Relaxed structures from a DFT study of Cr on B's site in BAs (F-43m)

They can include metastable forms and reference structures, such as a clean host or a free molecule. Learned potentials proposed many of the starting structures, and made any amorphous part.

A periodic cell (As27B26Cr, charge +3), relaxed in r2SCAN:
54
Lattice="-7.1767 0 7.1767 0 7.1767 7.1767 -7.1767 7.1767 0" pbc="T T T"
B -2.392 2.389 0.018
B -4.797 4.786 0.026
B -4.757 2.413 2.368
B -0.027 2.392 2.403
B -2.397 4.782 2.401
B -4.788 7.15 2.404
As -3.587 3.588 3.588
As -5.999 5.97 3.6
As -8.381 8.353 3.596
B -4.814 0.038 4.776
B -2.385 2.399 4.761
B -9.589 4.774 4.826
B -4.768 4.794 4.764
B -0.042 4.776 4.802
B -2.398 7.147 4.796
B -7.184 7.169 4.793
B -4.796 9.563 4.799
Cr -6.048 1.134 6.021
As -5.975 3.683 5.994
As -8.379 5.975 5.991
As -3.603 5.972 5.996
As -10.672 8.376 5.998
As -5.994 8.36 5.991
As -8.389 10.742 5.996
B -4.786 2.381 7.158
B -7.207 4.788 7.21
B -2.421 4.754 7.164
B -9.567 7.145 7.21
B -4.793 7.172 7.181
B -7.185 9.557 7.184
As -8.387 3.583 8.388
As -10.774 5.967 8.389
As -5.988 5.976 8.377
As -8.383 8.363 8.379
As -3.595 8.354 8.373
As -10.778 10.76 8.439
As -6 10.75 8.381
As -8.42 13.088 8.428
As -13.186 8.347 8.454
B -4.83 4.775 9.59
B -7.203 7.152 9.561
B -2.415 7.175 9.585
B -9.582 9.527 9.586
B -7.178 11.93 9.595
As -5.985 8.379 10.652
As -8.383 5.972 10.774
As -10.785 8.362 10.79
As -13.174 10.751 10.795
As -8.427 10.756 10.791
As -10.782 13.111 10.79
B -7.142 9.555 11.933
As -8.433 8.315 13.216
As -10.792 10.748 13.178
As -13.254 13.094 13.25

A periodic cell (As27B26Cr, charge +1, atomic moments summing to 1.8 μB), relaxed in r2SCAN:
54
Lattice="-7.1767 0 7.1767 0 7.1767 7.1767 -7.1767 7.1767 0" pbc="T T T"
B -2.412 2.395 0.016
B -4.783 4.765 0.017
B -0.023 2.397 2.421
B -2.407 4.77 2.411
B -4.781 7.152 2.422
As -3.604 3.575 3.597
As -5.998 5.967 3.599
As -8.387 8.358 3.599
B -2.394 2.391 4.783
B -4.789 4.783 4.784
B -0.024 4.766 4.791
B -7.187 7.168 4.8
B -2.414 7.152 4.79
B -4.794 9.562 4.798
As -6.007 3.651 5.992
As -8.384 5.971 5.989
As -3.602 5.97 5.989
As -10.704 8.352 5.994
As -5.99 8.365 5.988
As -8.385 10.753 5.99
Cr -6.088 1.085 6.136
B -7.209 4.786 7.214
B -2.393 4.785 7.171
B -9.57 7.145 7.214
B -4.797 7.169 7.187
B -11.945 9.586 7.197
B -7.186 9.556 7.187
As -8.391 3.576 8.388
As -10.778 5.962 8.389
As -5.991 5.973 8.38
As -8.383 8.364 8.381
As -3.597 8.361 8.378
As -10.761 10.772 8.403
As -5.997 10.757 8.38
As -8.389 13.14 8.399
As -13.173 8.356 8.479
B -4.807 4.777 9.582
B -7.207 7.149 9.572
B -9.579 9.549 9.581
B -4.786 9.569 9.565
B -7.189 11.956 9.574
B -9.574 14.348 9.572
As -5.999 8.36 10.701
As -8.39 5.965 10.777
As -10.773 8.366 10.781
As -13.167 10.758 10.782
As -8.392 10.771 10.76
As -10.764 13.141 10.762
B -7.228 9.568 11.935
B -11.966 14.317 11.937
B -9.582 11.951 11.98
As -8.45 8.358 13.174
As -10.777 10.755 13.167
As -13.179 13.08 13.183

A periodic cell (As27B26Cr, charge -1), relaxed in r2SCAN:
54
Lattice="-7.1767 0 7.1767 0 7.1767 7.1767 -7.1767 7.1767 0" pbc="T T T"
B -2.409 4.769 2.409
B -4.792 7.18 2.398
B -7.174 9.56 2.397
As -3.606 3.571 3.59
As -5.994 5.97 3.583
As -8.384 8.361 3.583
B -4.789 4.786 4.782
B -7.188 7.166 4.794
B -2.401 7.167 4.81
B -9.566 9.565 4.782
B -4.794 9.561 4.8
B -7.186 11.961 4.814
Cr -6.013 1.155 6.025
As -5.989 3.657 5.995
As -8.387 5.969 5.992
As -3.597 5.963 5.988
As -10.693 8.367 6.001
As -5.992 8.362 5.989
As -8.392 10.758 5.988
B -4.765 2.42 7.18
B -7.206 4.782 7.206
B -9.57 7.151 7.209
B -4.798 7.164 7.191
B -7.189 9.558 7.191
B -2.4 9.553 7.173
B -9.577 11.953 7.193
B -4.8 11.957 7.172
As -8.39 3.568 8.379
As -10.785 5.966 8.38
As -6 5.967 8.386
As -13.214 8.315 8.387
As -8.387 8.359 8.387
As -3.591 8.361 8.379
As -10.775 10.757 8.415
As -5.99 10.762 8.38
As -8.357 13.167 8.352
B -7.215 7.143 9.579
B -9.574 9.551 9.6
B -4.791 9.56 9.568
B -11.984 11.957 9.599
B -7.199 11.954 9.574
B -9.574 14.334 9.574
As -6.009 8.349 10.688
As -8.395 5.961 10.788
As -10.772 8.354 10.786
As -13.18 10.759 10.788
As -8.365 10.751 10.785
As -10.788 13.162 10.789
B -4.827 7.162 11.97
B -7.213 9.525 11.972
B -9.582 11.948 11.977
As -8.408 8.288 13.235
As -10.776 10.756 13.175
As -13.266 13.131 13.264

A periodic cell (As27B26Cr, charge -1, atomic moments summing to 1.7 μB), relaxed in r2SCAN:
54
Lattice="-7.1767 0 7.1767 0 7.1767 7.1767 -7.1767 7.1767 0" pbc="T T T"
B -2.444 2.445 0.014
B -4.731 4.734 0.014
B -4.791 2.387 2.413
B -7.177 4.784 2.401
B -2.385 4.792 2.413
B -9.572 7.173 2.404
B -4.78 7.182 2.404
B -7.175 9.571 2.401
As -3.588 3.589 3.598
As -5.981 5.985 3.583
As -8.371 8.371 3.583
B -7.19 2.436 4.776
B -9.568 4.785 4.791
B -4.789 4.79 4.8
B -11.922 7.164 4.78
B -7.176 7.178 4.79
B -2.43 7.191 4.78
B -9.563 9.565 4.8
B -4.784 9.571 4.791
B -7.162 11.92 4.776
As -5.982 3.589 5.988
As -8.372 5.982 5.983
As -3.59 5.983 5.987
As -10.762 8.372 5.987
As -5.98 8.374 5.983
As -8.37 10.766 5.988
B -7.178 4.787 7.191
B -9.566 7.176 7.191
B -4.786 7.18 7.191
B -11.955 9.573 7.191
B -7.174 9.569 7.191
B -9.574 11.959 7.191
As -8.374 3.589 8.377
As -10.764 5.981 8.379
As -5.981 5.982 8.383
As -13.133 8.397 8.421
As -8.371 8.373 8.383
As -3.588 8.375 8.379
As -10.764 10.766 8.358
As -5.978 10.767 8.377
As -8.396 13.135 8.421
B -7.176 7.178 9.593
B -9.571 9.575 9.577
B -11.958 11.958 9.577
As -13.166 10.751 10.749
As -8.363 10.781 10.749
As -8.365 5.988 10.794
As -10.774 8.367 10.754
As -5.987 8.367 10.794
As -10.755 13.165 10.754
As -8.547 8.563 13.058
As -12.982 12.969 13.058
As -10.764 10.766 13.167
Cr -7.176 7.178 14.148

A periodic cell (As27B26Cr, charge -1, atomic moments summing to 3.1 μB), relaxed in r2SCAN:
54
Lattice="-7.1767 0 7.1767 0 7.1767 7.1767 -7.1767 7.1767 0" pbc="T T T"
B -2.403 4.775 2.407
B -4.796 7.164 2.408
B -7.192 9.558 2.41
As -3.603 3.577 3.598
As -6.007 5.966 3.579
As -8.391 8.349 3.58
B -4.795 4.796 4.787
B -7.187 7.169 4.795
B -2.425 7.166 4.794
B -9.561 9.563 4.788
B -4.797 9.557 4.797
B -7.183 11.927 4.794
As -6.006 3.65 5.981
As -8.386 5.971 5.985
As -3.594 5.966 5.994
As -10.709 8.35 5.981
As -5.993 8.362 5.99
As -8.389 10.762 5.994
Cr -6.107 1.071 6.126
B -7.204 4.787 7.21
B -9.569 7.152 7.21
B -4.796 7.167 7.192
B -11.92 9.615 7.216
B -7.189 9.559 7.192
B -2.426 9.561 7.185
B -4.789 11.923 7.183
B -9.562 11.972 7.213
As -8.325 13.213 8.326
As -8.393 3.567 8.379
As -10.787 5.961 8.378
As -5.992 5.972 8.388
As -13.128 8.406 8.448
As -8.384 8.362 8.387
As -3.594 8.353 8.39
As -10.746 10.785 8.378
As -6.003 10.761 8.389
B -7.199 7.156 9.589
B -9.586 9.557 9.586
B -4.794 9.563 9.573
B -11.975 11.944 9.587
B -7.229 11.964 9.568
B -9.573 14.304 9.574
As -5.994 8.363 10.734
As -8.388 5.964 10.789
As -10.779 8.357 10.773
As -13.175 10.75 10.773
As -8.387 10.767 10.76
As -10.769 13.144 10.763
B -7.255 9.595 11.96
B -9.587 11.944 11.979
B -11.942 14.279 11.963
As -8.467 8.335 13.198
As -10.779 10.748 13.172
As -13.198 13.058 13.202

A periodic cell (As27B26Cr, charge -3), relaxed in r2SCAN:
54
Lattice="-7.1767 0 7.1767 0 7.1767 7.1767 -7.1767 7.1767 0" pbc="T T T"
B -2.406 4.772 2.404
B -4.807 7.181 2.402
B -7.174 9.545 2.401
As -3.607 3.571 3.595
As -5.997 5.966 3.582
As -8.39 8.358 3.583
B -4.796 4.782 4.796
B -7.188 7.168 4.799
B -2.404 7.173 4.81
B -9.576 9.559 4.796
B -4.794 9.561 4.799
B -7.183 11.947 4.808
Cr -6.003 1.171 5.98
As -5.992 3.637 5.986
As -8.389 5.969 5.996
As -3.59 5.96 5.988
As -10.725 8.367 5.984
As -5.99 8.364 5.995
As -8.396 10.765 5.988
B -7.195 4.777 7.204
B -9.583 7.165 7.201
B -4.793 7.163 7.195
B -2.399 9.543 7.174
B -7.193 9.562 7.194
B -9.566 11.965 7.222
B -4.809 11.953 7.172
B -11.95 9.59 7.259
As -8.332 13.206 8.325
As -8.384 3.56 8.38
As -10.795 5.971 8.379
As -5.996 5.966 8.39
As -13.149 8.384 8.395
As -8.391 8.36 8.389
As -3.588 8.361 8.39
As -10.757 10.773 8.378
As -5.994 10.769 8.388
B -7.205 7.152 9.582
B -9.582 9.561 9.597
B -4.801 9.554 9.576
B -11.97 11.95 9.596
B -7.224 11.959 9.58
B -9.575 14.308 9.584
As -6.008 8.349 10.716
As -8.391 5.964 10.781
As -10.775 8.348 10.778
As -8.363 10.74 10.788
As -13.184 10.755 10.775
As -10.791 13.169 10.789
B -7.26 9.53 11.983
B -9.585 11.945 11.979
B -12.009 14.268 11.978
As -8.41 8.304 13.204
As -10.774 10.754 13.182
As -13.222 13.114 13.194

A periodic cell (As27B26Cr, charge -2, atomic moments summing to 0.8 μB), relaxed in r2SCAN:
54
Lattice="-7.1767 0 7.1767 0 7.1767 7.1767 -7.1767 7.1767 0" pbc="T T T"
B -2.405 4.764 2.403
B -4.793 7.178 2.396
B -7.169 9.552 2.396
As -3.603 3.569 3.593
As -5.994 5.968 3.576
As -8.382 8.356 3.577
B -4.789 4.785 4.788
B -7.183 7.166 4.794
B -2.4 7.164 4.805
B -9.564 9.559 4.788
B -4.79 9.556 4.796
B -7.184 11.946 4.804
Cr -6.026 1.143 6.014
As -5.984 3.65 5.997
As -8.384 5.967 5.987
As -3.586 5.958 5.989
As -10.699 8.363 5.998
As -5.989 8.362 5.989
As -8.391 10.763 5.989
B -7.2 4.78 7.203
B -9.568 7.152 7.203
B -4.792 7.162 7.19
B -2.401 9.546 7.171
B -11.929 9.599 7.214
B -7.188 9.558 7.19
B -4.796 11.946 7.169
B -9.568 11.957 7.218
As -8.338 13.192 8.333
As -8.383 3.56 8.374
As -10.783 5.965 8.375
As -5.992 5.964 8.385
As -13.162 8.362 8.382
As -8.387 8.359 8.386
As -3.585 8.355 8.385
As -10.756 10.768 8.391
As -5.992 10.765 8.382
B -7.209 7.142 9.574
B -9.576 9.555 9.598
B -4.793 9.556 9.569
B -11.971 11.95 9.595
B -7.215 11.956 9.575
B -9.572 14.31 9.58
As -6.008 8.342 10.692
As -8.39 5.957 10.779
As -10.768 8.347 10.778
As -8.358 10.744 10.781
As -13.174 10.754 10.778
As -10.784 13.165 10.784
B -7.239 9.523 11.977
B -9.58 11.943 11.974
B -12.001 14.294 11.973
As -8.416 8.3 13.21
As -10.771 10.751 13.171
As -13.222 13.107 13.207

A periodic cell (As27B26Cr, charge -2, atomic moments summing to 2.3 μB), relaxed in r2SCAN:
54
Lattice="-7.1767 0 7.1767 0 7.1767 7.1767 -7.1767 7.1767 0" pbc="T T T"
B -2.405 4.772 2.403
B -4.805 7.177 2.396
B -7.181 9.544 2.396
As -3.604 3.574 3.596
As -6.003 5.968 3.578
As -8.391 8.351 3.58
B -4.8 4.787 4.79
B -7.188 7.168 4.796
B -2.417 7.172 4.799
B -9.569 9.556 4.791
B -4.797 9.558 4.798
B -7.179 11.932 4.795
As -5.996 3.638 6
As -8.387 5.969 5.989
As -3.593 5.963 5.991
As -10.71 8.361 6.002
As -5.993 8.363 5.99
As -8.392 10.763 5.991
Cr -6.054 1.127 6.062
B -7.199 4.782 7.209
B -9.572 7.158 7.211
B -4.795 7.165 7.194
B -2.415 9.545 7.177
B -11.9 9.631 7.232
B -7.192 9.561 7.194
B -4.802 11.934 7.173
B -9.558 11.975 7.216
As -8.327 13.213 8.328
As -8.391 3.559 8.374
As -10.793 5.964 8.373
As -5.993 5.968 8.39
As -13.133 8.402 8.388
As -8.389 8.364 8.391
As -3.59 8.354 8.391
As -10.74 10.792 8.386
As -5.998 10.765 8.388
B -7.208 7.151 9.581
B -9.583 9.562 9.598
B -4.795 9.559 9.567
B -11.973 11.948 9.599
B -7.228 11.959 9.576
B -9.581 14.301 9.585
As -6.005 8.356 10.696
As -8.392 5.96 10.787
As -10.78 8.354 10.774
As -13.18 10.746 10.772
As -8.375 10.754 10.78
As -10.788 13.157 10.789
B -7.239 9.548 11.955
B -9.588 11.944 11.981
B -11.992 14.303 11.969
As -8.438 8.302 13.223
As -10.776 10.748 13.175
As -13.237 13.082 13.225

A periodic cell (As27B26Cr, atomic moments summing to 0.9 μB), relaxed in r2SCAN:
54
Lattice="-7.1767 0 7.1767 0 7.1767 7.1767 -7.1767 7.1767 0" pbc="T T T"
B -2.404 4.773 2.406
B -4.784 7.174 2.403
B -7.181 9.569 2.403
As -3.603 3.575 3.59
As -5.992 5.976 3.587
As -8.38 8.363 3.587
B -2.39 2.389 4.777
B -9.579 4.78 4.801
B -4.79 4.787 4.778
B -7.182 7.173 4.794
B -2.403 7.167 4.792
B -4.788 9.568 4.795
B -7.188 11.952 4.792
As -5.984 3.653 6.004
As -8.381 5.976 5.986
As -3.596 5.973 5.982
As -10.696 8.375 6.009
As -5.985 8.37 5.983
As -8.384 10.759 5.984
Cr -6.04 1.133 6.072
B -7.201 4.786 7.208
B -2.39 4.789 7.175
B -9.568 7.155 7.211
B -4.793 7.172 7.184
B -11.92 9.607 7.191
B -7.183 9.562 7.185
B -2.401 9.564 7.182
B -4.787 11.952 7.183
As -8.385 3.576 8.381
As -10.778 5.968 8.382
As -5.988 5.975 8.378
As -13.174 8.356 8.417
As -8.382 8.368 8.379
As -3.59 8.366 8.376
As -10.754 10.782 8.409
As -5.989 10.764 8.377
As -8.374 13.157 8.377
B -7.209 7.148 9.562
B -9.571 9.557 9.589
B -4.787 9.567 9.558
B -11.977 11.965 9.591
B -7.19 11.957 9.574
B -9.575 14.346 9.574
As -6.007 8.358 10.674
As -8.387 5.968 10.775
As -10.769 8.367 10.778
As -13.166 10.761 10.778
As -8.376 10.766 10.777
As -10.776 13.16 10.784
B -7.21 9.527 11.943
B -4.835 7.163 11.954
As -8.425 8.317 13.217
As -10.77 10.76 13.167
As -13.225 13.099 13.229

A periodic cell (As27B26Cr, atomic moments summing to 2.4 μB), relaxed in r2SCAN:
54
Lattice="-7.1767 0 7.1767 0 7.1767 7.1767 -7.1767 7.1767 0" pbc="T T T"
B -2.408 4.769 2.407
B -4.791 7.16 2.423
B -7.194 9.564 2.422
As -3.608 3.571 3.595
As -6.007 5.966 3.589
As -8.389 8.348 3.589
B -4.793 4.784 4.787
B -7.188 7.167 4.802
B -2.415 7.151 4.8
B -9.57 9.562 4.786
B -4.796 9.56 4.804
B -7.203 11.94 4.801
As -6.008 3.639 5.994
As -8.387 5.97 5.991
As -3.596 5.961 5.997
As -10.717 8.35 5.995
As -5.993 8.362 5.991
As -8.394 10.758 5.998
Cr -6.116 1.064 6.152
B -7.209 4.781 7.212
B -9.575 7.147 7.213
B -4.798 7.165 7.189
B -11.924 9.605 7.231
B -7.191 9.557 7.189
B -2.414 9.56 7.191
B -4.794 11.942 7.191
B -9.563 11.968 7.218
As -8.329 13.203 8.342
As -8.39 3.566 8.387
As -10.787 5.965 8.388
As -5.995 5.97 8.383
As -3.592 8.35 8.383
As -8.387 8.361 8.383
As -10.742 10.789 8.393
As -6.008 10.764 8.383
As -13.13 8.399 8.458
B -7.207 7.149 9.577
B -9.584 9.551 9.589
B -4.792 9.564 9.562
B -11.982 11.948 9.588
B -7.221 11.966 9.569
B -9.567 14.313 9.569
As -6.002 8.355 10.716
As -8.39 10.782 10.749
As -10.752 13.144 10.749
As -8.392 5.962 10.78
As -10.774 8.355 10.785
As -13.178 10.757 10.785
B -7.256 9.587 11.928
B -11.944 14.282 11.93
B -9.587 11.946 11.985
As -8.446 8.374 13.149
As -13.153 13.086 13.145
As -10.779 10.752 13.18

A periodic cell (As27B26Cr, atomic moments summing to 3.8 μB), relaxed in r2SCAN:
54
Lattice="-7.1767 0 7.1767 0 7.1767 7.1767 -7.1767 7.1767 0" pbc="T T T"
B -4.794 2.385 2.409
B -2.402 4.777 2.407
B -4.784 7.163 2.414
B -7.193 9.574 2.416
As -3.601 3.579 3.599
As -5.993 5.974 3.59
As -8.382 8.363 3.592
B -4.795 4.786 4.789
B -7.186 7.17 4.794
B -2.434 7.169 4.779
B -9.572 9.562 4.789
B -4.794 9.56 4.793
B -7.182 11.917 4.778
As -6.01 3.639 5.988
As -8.383 5.974 5.987
As -3.604 5.975 5.98
As -10.722 8.347 5.987
As -5.99 8.365 5.985
As -8.38 10.751 5.98
Cr -6.185 0.992 6.185
B -7.203 4.789 7.208
B -2.378 4.8 7.16
B -9.57 7.153 7.208
B -4.797 7.17 7.189
B -11.924 9.614 7.205
B -7.185 9.556 7.188
B -2.436 9.577 7.188
B -4.775 11.914 7.186
As -8.392 3.574 8.379
As -10.783 5.962 8.378
As -5.991 5.977 8.384
As -8.38 8.363 8.383
As -3.604 8.367 8.385
As -10.742 10.79 8.385
As -5.989 10.75 8.384
As -8.37 13.162 8.372
As -13.116 8.421 8.496
B -7.198 7.157 9.586
B -9.578 9.559 9.578
B -11.972 11.953 9.578
B -7.189 11.965 9.564
B -9.566 14.345 9.565
As -5.997 8.36 10.749
As -8.385 5.968 10.786
As -10.775 8.364 10.77
As -13.168 10.754 10.77
As -8.389 10.771 10.758
As -10.762 13.14 10.761
B -7.248 9.598 11.964
B -9.58 11.95 11.975
B -11.938 14.286 11.963
As -8.516 8.364 13.177
As -10.776 10.752 13.167
As -13.172 13.006 13.181

A periodic cell (As27B26Cr, charge +2, atomic moments summing to 0.9 μB), relaxed in r2SCAN:
54
Lattice="-7.1767 0 7.1767 0 7.1767 7.1767 -7.1767 7.1767 0" pbc="T T T"
B -2.4 2.386 0.015
B -4.785 4.77 0.017
B -4.774 2.397 2.382
B -0.017 2.393 2.404
B -2.398 4.773 2.4
B -4.78 7.151 2.402
As -3.592 3.581 3.586
As -5.994 5.972 3.592
As -8.377 8.355 3.592
B -2.384 2.396 4.762
B -9.58 4.769 4.811
B -4.776 4.788 4.764
B -0.029 4.766 4.792
B -2.406 7.141 4.791
B -7.181 7.168 4.792
B -4.79 9.558 4.795
As -5.973 3.671 5.99
As -8.378 5.972 5.985
As -3.602 5.968 5.99
As -10.677 8.373 5.992
As -5.988 8.362 5.986
As -8.382 10.745 5.99
Cr -6.045 1.127 6.065
B -4.765 2.398 7.157
B -7.204 4.782 7.205
B -2.408 4.764 7.163
B -9.566 7.142 7.207
B -4.797 7.166 7.183
B -7.183 9.552 7.184
As -8.385 3.577 8.381
As -10.772 5.961 8.382
As -5.986 5.971 8.377
As -8.38 8.362 8.377
As -3.597 8.355 8.374
As -10.762 10.764 8.433
As -5.995 10.75 8.377
As -8.41 13.109 8.426
As -13.179 8.345 8.456
B -4.815 4.776 9.587
B -7.207 7.142 9.565
B -2.404 7.177 9.575
B -9.573 9.531 9.587
B -7.175 11.94 9.579
As -5.995 8.358 10.677
As -8.386 5.962 10.773
As -10.773 8.36 10.785
As -13.165 10.752 10.787
As -8.396 10.764 10.776
As -10.765 13.128 10.777
B -4.81 7.165 11.949
B -7.192 9.539 11.942
As -8.438 8.324 13.201
As -10.777 10.748 13.17
As -13.208 13.084 13.211

A periodic cell (As27B26Cr, charge +2, atomic moments summing to 2.5 μB), relaxed in r2SCAN:
54
Lattice="-7.1767 0 7.1767 0 7.1767 7.1767 -7.1767 7.1767 0" pbc="T T T"
B -2.418 2.4 0.018
B -4.778 4.759 0.018
B -2.387 0.012 2.379
B -0.025 2.408 2.422
B -2.408 4.77 2.408
B -4.771 7.151 2.423
As -3.603 3.577 3.597
As -5.994 5.971 3.606
As -8.384 8.362 3.606
B -2.404 2.389 4.78
B -9.578 4.777 4.802
B -4.791 4.774 4.783
B -0.026 4.758 4.779
B -7.186 7.169 4.795
B -2.421 7.151 4.779
B -4.791 9.565 4.791
As -6.008 3.64 6.004
As -8.381 5.975 5.992
As -3.61 5.973 5.984
As -10.718 8.349 6.005
As -5.987 8.367 5.986
As -8.383 10.743 5.985
Cr -6.15 1.026 6.175
B -2.382 4.795 7.141
B -7.211 4.786 7.21
B -9.57 7.145 7.21
B -4.799 7.171 7.181
B -11.93 9.605 7.207
B -7.185 9.555 7.181
As -8.391 3.58 8.389
As -10.775 5.963 8.39
As -5.991 5.977 8.378
As -8.379 8.364 8.378
As -3.605 8.365 8.376
As -5.992 10.749 8.377
As -10.753 10.779 8.421
As -8.424 13.102 8.43
As -13.131 8.4 8.521
B -4.805 4.787 9.577
B -7.208 7.147 9.567
B -9.569 9.55 9.577
B -4.787 9.568 9.568
B -7.172 11.963 9.56
As -6 8.359 10.71
As -8.389 5.966 10.776
As -10.771 8.367 10.783
As -13.166 10.759 10.784
As -8.397 10.772 10.765
As -10.762 13.134 10.767
B -7.227 9.577 11.932
B -11.955 14.315 11.93
As -8.484 8.379 13.155
As -10.777 10.754 13.171
As -13.159 13.043 13.161

A periodic cell (As64B63Cr, charge +1, atomic moments summing to 1.8 μB), relaxed in r2SCAN:
128
Lattice="-9.5689 0 9.5689 0 9.5689 9.5689 -9.5689 9.5689 0" pbc="T T T"
B -2.412 2.41 0.006
B -7.162 7.155 0.007
B -2.387 0.003 2.386
B -4.784 2.397 2.387
B -0.01 2.407 2.412
B -7.171 4.783 2.389
B -9.566 7.179 2.387
B -7.161 9.56 2.412
As -3.587 3.589 3.585
As -5.98 5.982 3.584
As -8.373 8.366 3.594
As -10.772 10.764 3.592
B -4.774 0.008 4.773
B -7.158 2.408 4.765
B -2.392 2.398 4.783
B -9.56 4.794 4.77
B -4.778 4.792 4.778
B -11.956 7.182 4.778
B -7.172 7.177 4.784
B -9.569 9.571 4.78
B -7.178 11.96 4.784
As -5.973 3.595 5.971
As -8.374 5.989 5.976
As -3.585 5.984 5.978
As -10.762 8.376 5.977
As -5.981 8.376 5.979
As -13.147 10.762 5.974
As -8.375 10.763 5.979
As -10.762 13.157 5.978
B -4.767 2.409 7.156
B -11.966 4.793 7.178
B -7.161 4.799 7.158
B -2.391 4.784 7.169
B -14.35 7.176 7.179
B -9.569 7.181 7.177
B -4.786 7.178 7.171
B -0.008 7.155 7.159
B -11.957 9.569 7.177
B -7.176 9.572 7.175
B -2.414 9.563 7.156
B -9.566 11.963 7.173
B -4.786 11.962 7.174
B -7.177 14.351 7.174
As -8.38 3.662 8.375
As -10.769 5.989 8.372
As -5.978 5.989 8.372
As -13.151 8.37 8.37
As -8.371 8.376 8.37
As -3.592 8.367 8.37
As -15.476 10.762 8.372
As -10.76 10.766 8.369
As -5.979 10.764 8.371
As -13.147 13.16 8.371
As -8.373 13.158 8.372
As -10.772 15.543 8.371
Cr -8.512 1.05 8.516
B -14.353 4.786 9.568
B -9.589 4.801 9.588
B -4.774 4.793 9.557
B -11.962 7.178 9.57
B -7.178 7.181 9.567
B -2.388 7.181 9.565
B -14.34 9.55 9.585
B -9.569 9.568 9.566
B -4.78 9.571 9.565
B -16.706 12.007 9.601
B -11.957 11.959 9.566
B -7.176 11.961 9.563
B -9.569 14.355 9.565
As -10.771 3.586 10.771
As -13.157 5.981 10.763
As -8.373 5.988 10.768
As -15.553 8.367 10.768
As -10.765 8.373 10.761
As -5.978 8.376 10.759
As -13.15 10.764 10.765
As -8.371 10.765 10.758
As -3.591 10.764 10.767
As -15.522 13.187 10.778
As -10.761 13.156 10.76
As -5.981 13.155 10.759
As -8.373 15.541 10.768
As -13.155 15.551 10.764
As -10.783 17.92 10.784
As -17.92 10.787 10.857
B -11.963 4.788 11.961
B -7.181 4.791 11.963
B -14.351 7.176 11.959
B -9.573 7.178 11.959
B -4.781 7.181 11.953
B -11.961 9.564 11.958
B -7.178 9.569 11.954
B -14.348 11.956 11.96
B -9.568 11.957 11.955
B -11.955 14.357 11.953
As -8.372 8.369 13.148
As -10.768 10.763 13.147
As -5.975 10.762 13.144
As -8.373 13.159 13.144
As -10.765 5.981 13.154
As -13.157 8.371 13.153
As -15.542 10.768 13.164
As -17.94 13.165 13.165
As -13.156 13.163 13.151
As -15.543 15.551 13.155
As -10.766 15.552 13.152
As -13.154 17.939 13.152
B -11.961 7.176 14.348
B -7.179 7.176 14.346
B -9.588 9.549 14.336
B -14.352 9.567 14.349
B -11.963 11.958 14.343
B -9.57 4.787 14.351
B -14.352 14.353 14.351
As -13.167 10.77 15.537
As -8.377 10.763 15.473
As -15.55 13.157 15.545
As -10.782 13.19 15.517
As -17.938 15.541 15.54
As -13.158 15.553 15.541
As -15.524 17.93 15.522
As -10.771 8.366 15.551
B -9.608 12.009 16.699
B -16.709 19.106 16.703
As -10.856 10.793 17.91
As -13.167 13.165 17.937
As -15.543 15.54 17.937
As -17.926 17.847 17.924
